Relaxed structures: Zn4S3Se

Biaxial strain was applied to Zn4S3Se in the (11-20) plane. Positive strain is tensile. The atoms and the rest of the lattice relaxed, so that the only stress is the imposed one.

Zn4S3Se (P3m1), relaxed in PBEsol (VASP):
{"group": "P3m1", "cell": {"a": 3.835, "c": 12.567}, "sites": [["S", "1a", 0, 0, 0.6875], ["S", "1b", "1/3", "2/3", 0.4433], ["S", "1c", "2/3", "1/3", 0.9327], ["Se", "1a", 0, 0, 0.1857], ["Zn", "1a", 0, 0, 0.5027], ["Zn", "1a", 0, 0, 0.9917], ["Zn", "1b", "1/3", "2/3", 0.259], ["Zn", "1c", "2/3", "1/3", 0.7473]]}

Zn4S3Se (P3m1), +0.5% biaxial strain in the (11-20) plane, relaxed in PBEsol (VASP):
{"group": "Cm", "cell": {"a": 6.677, "b": 3.819, "c": 12.632, "beta": 90.0}, "sites": [["S", "2a", 0.0002, 0, 0.3127], ["S", "2a", 0.1687, 0.5, 0.5569], ["S", "2a", 0.3313, 0, 0.0675], ["Se", "2a", 0.4998, 0.5, 0.8144], ["Zn", "2a", 0.0008, 0, 0.4971], ["Zn", "2a", 0.1678, 0.5, 0.7409], ["Zn", "2a", 0.3323, 0, 0.2524], ["Zn", "2a", 0.4991, 0.5, 0.008]]}

Zn4S3Se (P3m1), +1% biaxial strain in the (11-20) plane, relaxed in PBEsol (VASP):
{"group": "Cm", "cell": {"a": 6.711, "b": 3.804, "c": 12.695, "beta": 90.0}, "sites": [["S", "2a", 0.0002, 0, 0.3129], ["S", "2a", 0.1705, 0.5, 0.5572], ["S", "2a", 0.3295, 0, 0.0677], ["Se", "2a", 0.4997, 0.5, 0.8145], ["Zn", "2a", 0.0015, 0, 0.497], ["Zn", "2a", 0.169, 0.5, 0.7407], ["Zn", "2a", 0.3312, 0, 0.2522], ["Zn", "2a", 0.4985, 0.5, 0.0078]]}

Zn4S3Se (P3m1), +1.5% biaxial strain in the (11-20) plane, relaxed in PBEsol (VASP):
{"group": "Cm", "cell": {"a": 6.744, "b": 3.79, "c": 12.758, "beta": 90.0}, "sites": [["S", "2a", 0.0003, 0, 0.3131], ["S", "2a", 0.1721, 0.5, 0.5574], ["S", "2a", 0.3279, 0, 0.0679], ["Se", "2a", 0.4994, 0.5, 0.8146], ["Zn", "2a", 0.0021, 0, 0.4968], ["Zn", "2a", 0.17, 0.5, 0.7406], ["Zn", "2a", 0.3303, 0, 0.2521], ["Zn", "2a", 0.498, 0.5, 0.0075]]}

Zn4S3Se (P3m1), +1.5% biaxial strain in the (11-20) plane, other dimensions held, relaxed in PBEsol (VASP):
{"group": "Cm", "cell": {"a": 6.744, "b": 3.836, "c": 12.758, "beta": 90.0}, "sites": [["S", "2a", 0, 0, 0.3129], ["S", "2a", 0.1695, 0.5, 0.5572], ["S", "2a", 0.3304, 0, 0.0676], ["Se", "2a", 0.4998, 0.5, 0.8142], ["Zn", "2a", 0.0011, 0, 0.4971], ["Zn", "2a", 0.1686, 0.5, 0.7409], ["Zn", "2a", 0.3316, 0, 0.2523], ["Zn", "2a", 0.499, 0.5, 0.0078]]}
